Relaxed structures: SnMoS4

In SnMoS4, every Sn atom was replaced by Ge, Pd or Pt. Each began in the structure of SnMoS4, and the atoms and the lattice relaxed within its symmetry.

SnMoS4 (Imma), unstable to distortion according to a learned potential, relaxed in SCAN (GPAW):
{"group": "Imma", "cell": {"a": 6.73, "b": 7.53, "c": 10.559}, "sites": [["Mo", "4d", 0.25, 0.25, 0.75], ["S", "8h", 0, 0.0158, 0.7457], ["S", "8i", 0.2339, 0.25, 0.9759], ["Sn", "4b", 0, 0, 0.5]]}

GeMoS4 (Imma), unstable to distortion according to a learned potential, relaxed in rev-vdW-DF2 (CP2K):
{"group": "Imma", "cell": {"a": 6.585, "b": 7.115, "c": 10.279}, "sites": [["Ge", "4b", 0, 0, 0.5], ["Mo", "4d", 0.25, 0.25, 0.75], ["S", "8h", 0, 0.0015, 0.2585], ["S", "8i", 0.2338, 0.25, 0.9816]]}

PtMoS4 (Imma), unstable to distortion according to a learned potential, relaxed in SCAN (GPAW):
{"group": "Imma", "cell": {"a": 6.596, "b": 7.171, "c": 10.14}, "sites": [["Mo", "4d", 0.25, 0.25, 0.75], ["Pt", "4b", 0, 0, 0.5], ["S", "8h", 0, 0.0049, 0.7373], ["S", "8i", 0.2396, 0.25, 0.5111]]}

GeMoS4 (Imma), held on the lattice of SnMoS4, relaxed in PBEsol (VASP):
{"group": "Imma", "cell": {"a": 6.546, "b": 7.549, "c": 10.607}, "sites": [["Ge", "4b", 0, 0, 0.5], ["Mo", "4d", 0.25, 0.25, 0.75], ["S", "8h", 0, 0.0152, 0.7345], ["S", "8i", 0.2414, 0.25, 0.9735]]}
